Relaxed structures from a DFT study of Si on O's site in SrTiO3 (Pm-3m)

They can include metastable forms and reference structures, such as a clean host or a free molecule. Learned potentials proposed many of the starting structures, and made any amorphous part.

A periodic cell (O35SiSr12Ti12, charge +4), relaxed in HSE06:
60
Lattice="3.9067 7.8133 3.9067 3.9067 3.9067 -7.8133 -3.9067 7.8133 -3.9067" pbc="T T T"
O -0.015 9.87 -9.707
O 2.011 9.86 -7.839
Sr 0.032 11.692 -7.76
O 1.867 13.572 -7.821
Sr 3.91 15.645 -7.757
Ti 1.617 5.614 -6.07
O 2.371 7.722 -6.149
O 0.028 9.567 -5.869
Ti 2.017 9.809 -5.943
O 3.884 9.998 -5.855
O 3.849 13.557 -5.929
Ti 1.991 13.654 -5.911
Ti -1.887 9.729 -5.836
Ti 5.788 9.888 -5.753
O 1.808 11.691 -5.795
O 2.054 15.635 -5.841
O 5.761 15.617 -5.799
O -0.062 6.002 -5.645
Si 3.622 6.706 -5.646
O 5.026 7.581 -5.644
O 2.707 6.136 -4.336
Sr 0.052 11.712 -3.962
Sr 3.737 11.665 -3.979
O 5.583 13.461 -3.951
Sr 0.084 7.828 -3.891
O 1.98 9.684 -3.879
O 5.835 9.792 -3.889
O -1.911 9.908 -3.892
Sr 3.899 15.619 -3.931
O 1.973 17.499 -3.865
O 2 13.692 -3.846
Sr 3.983 8.042 -3.372
O 2.033 3.944 -2.113
O 0.017 5.811 -2.148
O -1.9 7.853 -2.064
Ti -1.911 5.855 -2.037
Ti -1.789 9.663 -1.992
O 2.032 11.719 -1.967
O -0.099 13.441 -1.984
Ti 1.821 13.656 -1.974
O -0.056 2.02 -1.917
O 1.86 7.8 -1.896
Ti 1.994 9.826 -1.946
O -0.031 9.973 -1.915
O 1.772 15.624 -1.866
Ti 2.047 5.878 -1.782
O 3.903 5.967 -1.814
Ti 5.968 9.745 -1.831
O 3.878 9.761 -1.795
O 5.74 11.692 -1.834
Sr 0.045 4.011 -0.358
O 1.869 5.716 0.008
Sr 0.027 7.824 -0.01
O 1.893 9.798 0.031
Sr 3.861 11.638 0.021
O 1.797 13.61 0.025
Sr 3.945 7.835 0.087
O 2.064 7.762 1.884
Ti 1.959 9.791 1.894
Sr 3.904 7.823 3.892

A periodic cell (O35SiSr12Ti12, charge +3, net moment 1 μB), relaxed in HSE06:
60
Lattice="3.9067 7.8133 3.9067 3.9067 3.9067 -7.8133 -3.9067 7.8133 -3.9067" pbc="T T T"
O 0.008 9.728 -9.661
O 1.958 11.701 -9.745
O 1.941 15.59 -9.737
O 2.04 9.753 -7.786
O 1.803 13.682 -7.785
Sr 0.099 11.367 -7.485
Ti 1.487 6.048 -6.178
O 3.886 13.734 -6.073
O 2.461 4.208 -5.866
O 1.778 7.815 -5.919
Ti 5.848 9.802 -5.856
O 5.784 11.696 -5.904
Ti 1.931 13.614 -5.89
Ti -2.01 9.742 -5.811
Ti 1.993 9.719 -5.847
O 3.896 9.675 -5.781
O -0.017 9.76 -5.772
O 2.004 11.706 -5.835
O 1.901 15.707 -5.847
O 0.057 13.627 -5.636
O -0.134 5.673 -5.505
Si 3.492 5.437 -5.33
O 2.565 5.856 -4.025
Sr 3.837 11.665 -4.032
O 5.541 13.691 -4.017
Sr 3.801 15.722 -4.045
O 1.923 2.014 -3.897
Sr -0.037 7.864 -3.881
O 1.958 9.739 -3.896
O 5.944 9.84 -3.898
Sr -0.013 11.7 -3.898
O 2.152 13.69 -3.885
Sr 0.005 3.856 -3.818
Sr 3.993 7.985 -3.784
O -2.011 9.756 -3.84
O 0.076 5.896 -2.156
O -0.04 13.7 -2.081
O -1.902 3.897 -1.992
O 1.947 3.909 -1.956
Ti -1.948 5.907 -2.032
O 2.083 7.808 -1.987
Ti 2.032 9.812 -1.977
O 3.977 9.99 -2.018
O 1.814 11.703 -1.989
Ti 1.888 13.651 -2.009
O 1.969 15.618 -1.967
O -0.022 1.909 -1.871
Ti 2.006 5.878 -1.878
O 0.028 9.682 -1.879
Ti 5.919 9.726 -1.94
Ti -1.8 9.792 -1.935
Sr 0.019 15.555 -0.159
Sr 0.005 3.962 -0.084
O 1.83 5.844 -0.028
Sr 0.003 7.786 -0.031
Sr 3.912 7.825 0.005
O 2.071 9.756 -0.042
Sr 0.011 11.753 -0.02
O 1.756 13.692 0.013
Ti 1.886 9.812 1.824

A periodic cell (O35SiSr12Ti12, charge +2), relaxed in HSE06:
60
Lattice="3.9067 7.8133 3.9067 3.9067 3.9067 -7.8133 -3.9067 7.8133 -3.9067" pbc="T T T"
O 0.016 9.79 -9.656
O 2.044 9.744 -7.79
O 1.862 13.718 -7.774
Sr 0.132 11.427 -7.473
Ti 1.465 6.104 -6.21
O 3.91 13.73 -6.08
O 2.296 4.157 -5.898
O 5.815 7.762 -5.853
O 1.736 7.862 -5.897
O 5.794 11.696 -5.895
Ti 1.957 13.645 -5.869
Ti 2.009 9.74 -5.845
O 3.894 9.679 -5.779
Ti -1.989 9.752 -5.813
O -0.029 9.787 -5.759
O 2.023 11.719 -5.838
O 1.935 15.718 -5.837
O 0.084 13.643 -5.623
Si 3.407 5.399 -5.4
O -0.157 5.681 -5.447
Sr 3.804 15.773 -4.057
O 2.54 5.782 -3.983
Sr 3.875 11.662 -4.025
O 5.566 13.752 -4.049
O 1.935 2.025 -3.895
Sr -0.028 7.868 -3.876
O 1.967 9.759 -3.899
O 5.953 9.815 -3.908
Sr -0.017 11.701 -3.889
O 2.197 13.694 -3.88
Sr 0.041 3.851 -3.843
Sr 3.995 7.948 -3.798
O -2.036 9.722 -3.829
O 0.102 5.857 -2.18
O -0.045 13.681 -2.095
Ti -1.942 5.91 -2.037
O 2.077 7.798 -2.014
Ti 2.006 9.816 -1.983
Ti 5.916 9.778 -1.953
O 3.984 9.965 -2.028
O 1.823 11.705 -1.986
Ti 1.933 13.657 -1.986
O 1.96 15.621 -1.979
O -0.019 1.92 -1.89
O 1.964 3.897 -1.92
Ti 2.009 5.868 -1.926
O -1.809 7.768 -1.919
Ti -1.845 9.747 -1.904
O 0.036 9.704 -1.887
Sr 0.01 3.941 -0.076
O 2.084 9.736 -0.057
O 1.833 5.853 -0.033
Sr 0.027 7.789 -0.034
Sr 3.925 7.827 -0.007
Sr -0.002 11.751 -0.029
O 1.717 13.722 0.013
Ti 1.905 9.818 1.822
Ti 1.959 5.878 1.927
O 2.002 11.724 1.871
Sr 3.905 7.755 3.739

A periodic cell (O35SiSr12Ti12, charge +1, net moment 1 μB), relaxed in HSE06:
60
Lattice="3.9067 7.8133 3.9067 3.9067 3.9067 -7.8133 -3.9067 7.8133 -3.9067" pbc="T T T"
O -0.034 9.908 -9.606
O 2.053 9.771 -7.804
Sr 3.906 11.691 -7.797
O 1.907 13.706 -7.751
Sr 3.914 15.636 -7.796
Sr 0.109 11.553 -7.582
Ti 1.495 5.863 -6.142
O 3.914 13.678 -6.074
O 1.726 7.793 -5.962
O -1.971 7.852 -5.853
Ti 1.964 9.663 -5.875
O 5.816 11.704 -5.868
Ti 1.987 13.676 -5.889
O 5.835 15.633 -5.883
O 3.905 9.619 -5.774
Ti 5.886 9.71 -5.82
Ti -1.987 9.752 -5.82
O -0.025 9.794 -5.848
O 1.994 11.707 -5.833
O 1.975 15.656 -5.811
O 0.042 13.655 -5.654
Si 3.676 5.855 -5.533
O -0.181 5.86 -5.327
O 2.614 5.848 -4.22
Sr 3.836 11.601 -4.043
O 5.464 13.679 -4.011
Sr 3.837 15.756 -4.025
Sr 0.015 7.866 -3.88
O 1.914 9.741 -3.903
O 5.971 9.743 -3.919
Sr 0.053 11.711 -3.915
O -1.936 9.791 -3.834
O 2.198 13.678 -3.846
Sr 4.026 7.968 -3.686
O 0.053 5.819 -2.19
O 5.649 11.737 -2.076
O -0.006 13.749 -2.124
O 1.966 3.929 -1.99
Ti -1.929 5.914 -2.036
O 1.998 7.766 -2.033
Ti 2.002 9.782 -1.957
O 3.915 9.767 -2.01
O -1.767 11.747 -1.967
O 1.915 11.716 -1.955
Ti 1.923 13.666 -1.982
O -1.792 7.796 -1.938
Ti -1.778 9.766 -1.944
Ti 5.89 9.872 -1.909
O -0.027 1.968 -1.792
Ti 2.003 5.862 -1.848
O 0.104 9.722 -1.778
Sr -0.039 3.964 -0.095
O 1.799 5.861 -0.044
Sr 3.941 7.832 0.009
O 2.126 9.725 -0.012
O 5.767 9.812 0.029
Sr 3.892 11.664 0.043
O 1.645 13.698 0.047
Ti 1.899 9.759 1.86
Sr 3.862 7.767 3.819

A periodic cell (O35SiSr12Ti12), relaxed in HSE06:
60
Lattice="3.9067 7.8133 3.9067 3.9067 3.9067 -7.8133 -3.9067 7.8133 -3.9067" pbc="T T T"
O -0.041 9.924 -9.608
O 2.061 9.766 -7.813
Sr 3.914 11.703 -7.798
O 1.917 13.701 -7.754
Sr 3.919 15.624 -7.797
Sr 0.106 11.573 -7.613
Ti 1.52 5.853 -6.12
O 3.914 13.68 -6.073
O 1.675 7.815 -5.969
O -1.942 7.859 -5.855
Ti 1.966 9.659 -5.882
O -0.024 9.82 -5.851
O 5.807 11.716 -5.868
Ti 1.995 13.674 -5.887
O 5.834 15.619 -5.882
O 3.907 9.598 -5.779
Ti -1.972 9.757 -5.822
O 2.004 11.707 -5.843
O 1.98 15.649 -5.817
O 0.048 13.653 -5.66
Si 3.709 5.871 -5.56
O -0.173 5.866 -5.318
O 2.595 5.852 -4.235
Sr 3.846 11.594 -4.045
O 5.471 13.674 -4.001
Sr 3.849 15.754 -4.033
Sr 0.019 7.873 -3.882
O 1.915 9.746 -3.911
O 5.977 9.745 -3.922
Sr 0.059 11.711 -3.916
O 2.212 13.677 -3.852
O -1.947 9.792 -3.844
Sr 4.012 7.952 -3.705
O 0.072 5.783 -2.21
O 5.585 11.715 -2.076
O 0.016 13.798 -2.143
O 1.976 3.923 -1.993
Ti -1.915 5.928 -2.037
O -1.722 7.753 -1.951
O 1.99 7.757 -2.044
O 3.91 9.738 -2.009
Ti 1.973 9.778 -1.957
O 1.924 11.722 -1.962
O -1.68 11.79 -1.983
Ti 1.935 13.674 -1.975
Ti 1.998 5.857 -1.867
Ti -1.833 9.767 -1.938
Ti 5.875 9.866 -1.921
O -0.026 1.961 -1.801
O 0.113 9.725 -1.789
Sr -0.031 3.956 -0.081
O 1.798 5.871 -0.055
Sr 3.944 7.841 -0.002
O 2.122 9.723 -0.014
O 5.764 9.805 0.026
Sr 3.889 11.654 0.029
O 1.635 13.683 0.039
Ti 1.912 9.757 1.875
Ti 2.004 5.789 1.98
Sr 3.868 7.769 3.839

A periodic cell (O35SiSr12Ti12, charge -2), relaxed in HSE06:
60
Lattice="3.9067 7.8133 3.9067 3.9067 3.9067 -7.8133 -3.9067 7.8133 -3.9067" pbc="T T T"
O -0.038 9.839 -9.6
O 2.062 9.759 -7.808
Sr 0.018 11.731 -7.791
Sr 3.925 11.672 -7.77
O 1.985 13.732 -7.773
Sr 3.937 15.635 -7.78
O 0.003 9.933 -6.085
Ti 1.696 5.853 -5.951
Si 3.906 5.966 -6.007
Ti 2.004 13.672 -5.951
O 3.934 13.73 -6.046
O -1.876 7.849 -5.869
O 1.607 7.853 -5.86
Ti 1.88 9.692 -5.873
O 2.068 11.722 -5.866
O 3.924 9.556 -5.767
Ti -1.94 9.765 -5.796
O 5.769 11.715 -5.804
O 0.022 13.595 -5.808
Ti 5.831 13.674 -5.824
O 1.924 15.625 -5.791
O -0.185 5.774 -5.542
Sr 3.857 11.638 -3.971
Sr 0.069 11.781 -3.999
Sr 3.836 15.703 -3.964
Sr -0.016 3.893 -3.86
O 1.913 5.812 -3.853
Sr 0.019 7.755 -3.876
O 5.976 9.694 -3.906
O -1.483 9.756 -3.946
O 1.828 9.781 -3.914
O 2.109 13.643 -3.882
O 5.459 13.685 -3.935
Sr 3.937 7.856 -3.793
O 3.9 9.761 -2.099
O 0.008 13.85 -2.101
O -1.939 3.899 -1.959
Ti -1.957 5.946 -1.977
O -0.016 5.87 -2.04
Ti 1.964 5.862 -2.032
O 2.061 7.781 -1.974
Ti -1.706 9.815 -2.016
O 5.662 11.671 -2.01
O -1.558 11.765 -2
Ti 1.919 13.663 -1.995
O 1.9 3.906 -1.901
O -1.825 7.783 -1.932
Ti 1.982 9.764 -1.913
Ti 5.832 9.824 -1.93
O 1.841 11.706 -1.933
O 0.016 1.915 -1.654
O 0.182 9.6 -1.64
Sr -0.019 4.092 -0.183
O 1.855 5.899 0.014
Sr 3.919 7.81 -0.024
O 2.229 9.739 0.037
O 5.68 9.796 0.018
O 1.72 13.684 0.04
Ti 1.961 5.793 1.919
Sr 3.845 7.681 3.807

A periodic cell (O35SiSr12Ti12, charge +1, net moment 1 μB), relaxed in HSE06:
60
Lattice="3.9067 7.8133 3.9067 3.9067 3.9067 -7.8133 -3.9067 7.8133 -3.9067" pbc="T T T"
O 1.919 15.523 -9.746
O 0.016 9.807 -9.649
O 2.041 9.737 -7.772
O 1.838 13.7 -7.764
Sr 0.14 11.432 -7.492
Ti 1.447 6.103 -6.209
O 3.892 13.758 -6.1
O 2.288 4.167 -5.925
O -1.911 7.835 -5.897
O 1.679 7.862 -5.871
Ti 2.018 9.734 -5.851
O 5.804 11.789 -5.881
Ti 1.971 13.639 -5.874
Ti -1.974 9.74 -5.82
O 3.844 9.658 -5.75
O 2.026 11.729 -5.826
O 1.933 15.724 -5.836
O -0.04 9.819 -5.743
O 0.09 13.651 -5.593
Si 3.4 5.408 -5.422
O -0.145 5.679 -5.41
O 5.542 13.797 -4.055
Sr 3.814 15.775 -4.086
O 2.567 5.771 -3.98
Sr 3.877 11.649 -4.023
O 1.939 2.037 -3.887
Sr -0.051 7.862 -3.878
O 1.949 9.763 -3.885
O 5.965 9.818 -3.894
Sr -0.023 11.692 -3.889
O 2.244 13.7 -3.884
Sr 0.027 3.837 -3.837
Sr 3.984 7.943 -3.779
O -2.05 9.7 -3.826
O 0.111 5.856 -2.191
Ti -1.944 5.885 -2.053
O 0.039 13.71 -2.13
O -1.904 3.943 -2.031
O 2.086 7.795 -2.01
Ti 1.972 9.811 -1.989
Ti 5.907 9.779 -1.963
O 3.997 9.966 -2.026
O 1.85 11.705 -1.991
Ti 1.907 13.652 -2.014
O -0.013 1.946 -1.885
O 1.974 3.912 -1.913
Ti 2.012 5.856 -1.926
O -1.782 7.752 -1.893
Ti -1.872 9.735 -1.905
O 0.049 9.698 -1.872
Sr 0 3.926 -0.09
O 2.086 9.757 -0.062
O 1.82 5.858 -0.043
Sr 0.033 7.776 -0.036
Sr 3.919 7.825 -0.018
Sr 0.012 11.74 -0.032
O 1.715 13.738 0.013
Ti 1.911 9.751 1.819
Ti 1.944 5.821 1.926
Sr 3.9 7.742 3.714

A periodic cell (O35SiSr12Ti12, charge -1, net moment 1 μB), relaxed in HSE06:
60
Lattice="3.9067 7.8133 3.9067 3.9067 3.9067 -7.8133 -3.9067 7.8133 -3.9067" pbc="T T T"
O 1.931 7.807 -9.738
O -0.039 9.896 -9.6
O 2.057 9.779 -7.797
Sr 0.026 11.69 -7.754
Sr 3.934 11.667 -7.784
O 1.903 13.714 -7.784
Sr 3.932 15.638 -7.782
O 3.933 13.697 -6.053
Ti 1.632 5.835 -5.983
Si 3.901 5.926 -5.975
O -0.008 9.9 -6.024
Ti 1.988 13.669 -5.957
O 1.633 7.851 -5.878
Ti 1.888 9.681 -5.897
Ti -1.965 9.762 -5.854
O -1.907 7.855 -5.839
O 3.917 9.576 -5.759
O 2.033 11.727 -5.846
O 5.8 11.721 -5.814
O 0.029 13.639 -5.763
O 1.967 15.63 -5.809
O -0.182 5.83 -5.475
Sr 3.861 11.623 -4.009
Sr 0.057 11.779 -4.009
Sr 3.845 15.706 -3.989
Sr -0.02 3.893 -3.872
O 2.018 5.848 -3.88
Sr 0.022 7.77 -3.899
O 5.966 9.725 -3.894
O -1.567 9.772 -3.89
O 1.832 9.767 -3.888
O 2.132 13.665 -3.871
O 5.48 13.665 -3.901
Sr 3.936 7.87 -3.798
O 0.001 5.813 -2.075
O 3.898 9.707 -2.069
O 0.018 13.821 -2.106
Ti -1.951 5.94 -2.003
Ti 1.969 5.865 -2.049
Ti -1.657 9.793 -2.036
Ti 1.994 9.773 -1.957
Ti 5.842 9.826 -1.964
O 5.591 11.674 -1.979
O -1.58 11.768 -1.974
Ti 1.914 13.664 -2.015
O 1.935 3.909 -1.913
O -1.74 7.778 -1.934
O 2.003 7.784 -1.949
O 1.901 11.711 -1.942
O 0.013 1.947 -1.66
O 0.185 9.677 -1.576
Sr -0.021 4.083 -0.184
O 1.846 5.882 0.018
Sr 3.915 7.801 -0.048
O 5.694 9.782 0.037
O 2.238 9.755 0.061
O 1.705 13.669 0.053
Ti 1.959 5.782 1.896
Ti 1.934 9.761 1.922
Sr 3.852 7.674 3.765

A periodic cell (O35SiSr12Ti12, charge +6), relaxed in DD-RSH-CAM:
60
Lattice="3.9067 7.8133 3.9067 3.9067 3.9067 -7.8133 -3.9067 7.8133 -3.9067" pbc="T T T"
O -0.06 9.829 -9.736
Ti 2.065 13.674 -9.62
O 1.857 9.821 -7.757
Sr -0.017 11.699 -7.843
O 1.923 13.654 -7.801
Si 3.859 6.001 -7.536
O 2.403 6.734 -7.223
O 3.885 5.314 -6.078
Ti 5.707 13.702 -5.995
O 0.023 6.036 -5.922
Ti -1.9 9.709 -5.921
O 3.783 9.775 -5.871
Ti 5.795 9.755 -5.866
Ti 1.909 10.044 -5.878
O 1.969 15.641 -5.853
O 5.847 15.63 -5.861
O 5.695 7.834 -5.752
O -0.07 9.702 -5.788
O 5.77 11.717 -5.756
O 1.861 11.785 -5.791
Ti 1.867 13.778 -5.794
Ti 1.792 5.657 -5.723
O -2.074 7.88 -5.743
O 3.901 13.682 -5.73
O 2.054 6.091 -4.014
O 1.923 9.658 -3.964
Sr 3.897 15.688 -3.985
Sr -0.078 7.778 -3.853
Sr 3.957 7.875 -3.862
O 5.794 9.753 -3.861
Sr 3.836 11.653 -3.944
Sr -0.132 11.785 -3.88
O 1.889 13.751 -3.897
O -2.338 10.123 -3.798
O 0.003 5.926 -2.082
Ti 1.984 9.706 -2.089
O 1.917 3.995 -2.035
Ti -2.014 5.916 -2.036
Ti 1.97 5.882 -1.999
O 3.891 5.954 -1.957
O -1.83 7.816 -1.993
O 3.854 9.686 -1.973
Ti 5.779 9.721 -1.972
O -0.047 9.868 -1.987
O 2.023 11.75 -2.017
O -0.056 13.572 -1.977
Ti 1.917 13.602 -2.026
O 1.869 7.871 -1.931
O 5.614 11.7 -1.925
O -0.252 1.807 -1.311
Sr -0.017 4.612 -0.183
Sr 0.03 7.895 -0.05
Sr -0.033 15.088 -0.116
O 1.941 5.945 -0.008
Sr 3.826 7.773 0.018
Sr -0.023 11.716 -0.03
Sr 3.771 11.708 0.027
O 1.903 13.617 -0.016
O 5.693 9.745 0.089
O 1.963 9.773 0.055

A periodic cell (O35SiSr12Ti12, charge +5, net moment 1 μB), relaxed in DD-RSH-CAM:
60
Lattice="3.9067 7.8133 3.9067 3.9067 3.9067 -7.8133 -3.9067 7.8133 -3.9067" pbc="T T T"
O 0.008 9.825 -9.721
O 1.216 13.671 -8.219
Sr -0.016 7.865 -7.849
O -1.929 9.742 -7.813
O 2.065 9.727 -7.836
Sr 0.01 11.57 -7.718
Sr 3.911 15.688 -7.729
Ti 1.682 5.705 -6.05
O 3.824 13.607 -6.061
O 2.613 7.51 -5.93
O 5.136 7.507 -5.912
O 0.096 9.542 -5.915
Ti -1.95 9.734 -5.877
Ti 1.994 9.88 -5.877
O 1.846 11.709 -5.902
O 1.998 15.622 -5.866
O 5.798 15.608 -5.887
Ti 5.772 9.88 -5.788
O 3.903 9.953 -5.791
O -0.019 5.972 -5.703
Ti 1.94 13.727 -5.686
Si 3.878 6.529 -5.295
O 2.64 5.885 -4.292
O 5.667 13.625 -3.968
Sr 0.11 7.791 -3.924
O -1.818 9.73 -3.942
O 1.941 9.748 -3.888
O 5.88 9.708 -3.921
Sr 0.041 11.721 -3.947
Sr 3.819 11.698 -3.943
O 2.069 13.649 -3.916
Sr 3.908 8.179 -3.408
O 0.046 5.763 -2.144
Ti -1.709 9.612 -2.115
O 2.066 3.881 -2.013
Ti -1.865 5.844 -1.965
O -1.801 7.788 -2
O 1.891 7.776 -1.956
O 2.008 11.731 -1.958
O 5.808 11.702 -2.018
O -0.06 13.507 -2.013
O 1.82 15.587 -1.975
O 0 1.988 -1.922
Ti 5.975 9.799 -1.884
Ti 1.995 9.878 -1.897
Ti 1.823 13.683 -1.863
Ti 2.037 5.871 -1.788
O 3.916 5.942 -1.779
O 3.893 9.818 -1.842
O -0.007 9.94 -1.804
Sr 0.007 3.955 -0.235
O 1.853 5.779 0.003
Sr 0.067 7.784 0.009
O 1.976 9.752 0.015
Sr 3.905 11.646 0.036
O 1.83 13.66 -0.011
Sr 3.897 7.871 0.086
O 2.021 7.774 1.94
Ti 1.913 9.809 1.893
Sr 3.892 7.769 3.843

A periodic cell (O35SiSr12Ti12, charge +4), relaxed in DD-RSH-CAM:
60
Lattice="3.9067 7.8133 3.9067 3.9067 3.9067 -7.8133 -3.9067 7.8133 -3.9067" pbc="T T T"
O -0.018 9.854 -9.711
O 2.01 9.859 -7.834
Sr 0.026 11.689 -7.751
O 1.88 13.562 -7.812
Sr 3.925 15.65 -7.751
Ti 1.612 5.593 -6.086
O 2.368 7.744 -6.14
O 0.027 9.582 -5.87
Ti 2.016 9.822 -5.947
O 3.889 9.995 -5.852
O 3.845 13.584 -5.93
Ti 1.993 13.657 -5.905
Ti -1.884 9.722 -5.834
Ti 5.792 9.915 -5.754
O 1.822 11.696 -5.794
O 2.037 15.633 -5.843
O 5.778 15.621 -5.802
O -0.068 5.992 -5.654
Si 3.603 6.722 -5.665
O 5.02 7.544 -5.648
O 2.706 6.136 -4.375
Sr 0.07 11.71 -3.956
Sr 3.733 11.67 -3.979
O 5.577 13.478 -3.962
Sr 0.074 7.824 -3.89
O 1.974 9.686 -3.869
O 5.839 9.775 -3.898
O -1.895 9.886 -3.895
Sr 3.893 15.622 -3.938
O 1.972 17.515 -3.869
O 1.991 13.684 -3.845
Sr 3.979 8.032 -3.386
O 2.033 3.941 -2.081
O 0.014 5.815 -2.127
O -1.906 7.846 -2.051
Ti -1.918 5.859 -2.031
Ti -1.785 9.656 -1.987
O 2.014 11.719 -1.96
O -0.093 13.469 -1.974
Ti 1.826 13.651 -1.974
O -0.057 2.018 -1.911
O 1.869 7.792 -1.9
Ti 1.998 9.824 -1.932
O -0.028 9.952 -1.91
O 5.732 11.677 -1.859
O 1.794 15.625 -1.879
Ti 2.038 5.877 -1.76
O 3.896 5.949 -1.831
Ti 5.962 9.743 -1.838
O 3.875 9.76 -1.805
Sr 0.041 4.015 -0.36
O 1.877 5.722 0.019
Sr 0.02 7.835 -0.001
O 1.898 9.797 0.036
Sr 3.858 11.631 0.026
O 1.815 13.626 0.026
Sr 0.012 15.63 -0.029
Sr 3.956 7.842 0.085
O 2.056 7.775 1.885
Ti 1.949 9.794 1.896

A periodic cell (O35SiSr12Ti12, charge +3, net moment 1 μB), relaxed in DD-RSH-CAM:
60
Lattice="3.9067 7.8133 3.9067 3.9067 3.9067 -7.8133 -3.9067 7.8133 -3.9067" pbc="T T T"
O 0 9.739 -9.67
O 1.971 11.708 -9.747
O 1.948 15.581 -9.731
O 2.027 9.753 -7.784
O 1.834 13.674 -7.79
Sr 0.105 11.351 -7.473
Ti 1.483 6.071 -6.205
O 3.888 13.723 -6.056
O 2.433 4.225 -5.87
O 1.782 7.825 -5.93
Ti 5.847 9.795 -5.851
O 5.791 11.692 -5.907
Ti 1.935 13.614 -5.89
O 1.91 15.708 -5.851
Ti -2.014 9.744 -5.809
Ti 1.996 9.717 -5.844
O 3.896 9.679 -5.786
O -0.02 9.764 -5.77
O 2 11.706 -5.831
O 0.059 13.627 -5.649
O -0.134 5.69 -5.537
Si 3.452 5.425 -5.306
Sr 3.787 15.735 -4.064
O 2.551 5.851 -4.008
Sr 3.836 11.655 -4.037
O 5.556 13.706 -4.032
O 1.935 2.011 -3.902
Sr -0.039 7.862 -3.877
O 1.974 9.737 -3.902
O 5.93 9.836 -3.893
Sr -0.008 11.701 -3.897
O 2.131 13.688 -3.882
Sr 0.006 3.866 -3.822
Sr 3.996 7.977 -3.777
O -2.01 9.755 -3.838
O 0.075 5.889 -2.133
O -0.041 13.692 -2.06
Ti -1.956 5.911 -2.027
O 2.079 7.801 -1.978
Ti 2.025 9.808 -1.981
O 3.974 9.969 -2.011
O 1.824 11.702 -1.99
Ti 1.891 13.651 -1.998
O 1.954 15.624 -1.966
O -0.021 1.917 -1.887
O 1.957 3.907 -1.949
Ti 2.014 5.872 -1.868
O 0.026 9.696 -1.897
Ti 5.912 9.716 -1.937
Ti -1.792 9.785 -1.93
Sr 0.019 15.551 -0.155
Sr 0.018 3.975 -0.101
O 1.854 5.844 -0.021
Sr 0.005 7.782 -0.033
Sr 3.913 7.825 0.011
O 2.054 9.761 -0.047
Sr 0.019 11.753 -0.016
O 1.767 13.695 0.019
Ti 1.893 9.809 1.824
O 1.994 11.715 1.903

A periodic cell (O35SiSr12Ti12, charge +2), relaxed in DD-RSH-CAM:
60
Lattice="3.9067 7.8133 3.9067 3.9067 3.9067 -7.8133 -3.9067 7.8133 -3.9067" pbc="T T T"
O 0.015 9.793 -9.67
O 2.033 9.753 -7.79
O 1.893 13.705 -7.773
Sr 0.133 11.429 -7.47
Ti 1.461 6.123 -6.244
O 3.911 13.724 -6.061
O 2.262 4.154 -5.902
O 1.733 7.875 -5.912
O 5.802 11.694 -5.899
Ti 1.968 13.645 -5.866
O 5.816 7.756 -5.841
Ti 2.011 9.74 -5.84
O 3.896 9.685 -5.787
Ti -1.989 9.752 -5.807
O -0.03 9.791 -5.758
O 2.018 11.72 -5.83
O 1.943 15.718 -5.842
O 0.088 13.643 -5.637
O -0.162 5.699 -5.481
Si 3.356 5.38 -5.379
O 5.596 13.758 -4.075
Sr 3.794 15.78 -4.072
O 2.521 5.77 -3.961
Sr 3.876 11.658 -4.025
O 1.946 2.019 -3.896
Sr -0.031 7.866 -3.872
O 1.98 9.756 -3.903
O 5.94 9.817 -3.906
Sr -0.015 11.7 -3.878
O 2.172 13.694 -3.879
Sr 0.049 3.867 -3.85
Sr 3.998 7.938 -3.788
O -2.04 9.722 -3.827
O 0.102 5.852 -2.155
O -0.047 13.676 -2.074
Ti -1.944 5.909 -2.031
O 2.072 7.793 -2.003
Ti 2.003 9.812 -1.984
Ti 5.91 9.774 -1.951
O 3.978 9.948 -2.018
O 1.835 11.704 -1.986
Ti 1.927 13.658 -1.979
O 1.949 15.626 -1.976
O -0.018 1.93 -1.906
O 1.97 3.895 -1.91
Ti 2.017 5.863 -1.92
O -1.798 7.772 -1.924
Ti -1.841 9.738 -1.9
O 0.032 9.713 -1.904
Sr 0.002 15.565 -0.161
Sr 0.021 3.952 -0.087
O 2.067 9.745 -0.065
O 1.857 5.848 -0.028
Sr 0.034 7.784 -0.033
Sr 3.925 7.826 -0.002
Sr 0.004 11.751 -0.027
O 1.737 13.722 0.016
Ti 1.912 9.818 1.814
Ti 1.959 5.873 1.931
O 1.996 11.729 1.861

A periodic cell (O35SiSr12Ti12, charge +1, net moment 1 μB), relaxed in DD-RSH-CAM:
60
Lattice="3.9067 7.8133 3.9067 3.9067 3.9067 -7.8133 -3.9067 7.8133 -3.9067" pbc="T T T"
O -0.04 9.908 -9.623
O 2.033 9.777 -7.802
Sr 3.908 11.69 -7.793
O 1.954 13.701 -7.751
Sr 3.92 15.643 -7.787
Sr 0.103 11.553 -7.575
Ti 1.506 5.857 -6.158
O 1.706 7.803 -5.98
O 3.911 13.677 -6.045
Ti 1.96 9.66 -5.874
O 5.817 11.705 -5.868
Ti 1.99 13.678 -5.895
O 5.832 15.637 -5.882
O -1.981 7.86 -5.849
O 3.904 9.622 -5.788
Ti 5.886 9.709 -5.814
Ti -1.985 9.756 -5.816
O -0.029 9.804 -5.842
O 1.99 11.709 -5.834
O 1.975 15.654 -5.813
O 0.04 13.655 -5.68
Si 3.683 5.856 -5.54
O -0.185 5.865 -5.377
O 2.599 5.85 -4.251
Sr 3.83 11.595 -4.051
O 5.47 13.677 -4.02
Sr 3.83 15.76 -4.034
O 1.874 2.004 -3.877
Sr 0.019 7.853 -3.887
O 1.933 9.731 -3.906
O 5.946 9.744 -3.917
Sr 0.069 11.714 -3.915
O -1.93 9.79 -3.831
O 2.161 13.679 -3.846
Sr 4.021 7.963 -3.672
O 0.057 5.817 -2.164
O 5.616 11.724 -2.084
O -0.009 13.748 -2.089
O 1.967 3.934 -1.979
Ti -1.932 5.918 -2.031
O 2 7.757 -2.017
O 3.907 9.746 -1.989
Ti 2.003 9.778 -1.956
O -1.748 11.747 -1.959
O 1.921 11.713 -1.954
Ti 1.918 13.668 -1.977
O -1.773 7.794 -1.941
Ti -1.754 9.769 -1.942
Ti 5.877 9.873 -1.903
O -0.027 1.972 -1.806
Ti 2.006 5.861 -1.823
O 0.111 9.724 -1.809
Sr -0.043 3.972 -0.103
O 1.827 5.856 -0.032
Sr 3.944 7.833 0.02
O 2.097 9.735 -0.011
Sr 3.886 11.675 0.044
O 1.669 13.698 0.052
Ti 1.899 9.759 1.867
Sr 3.865 7.759 3.819
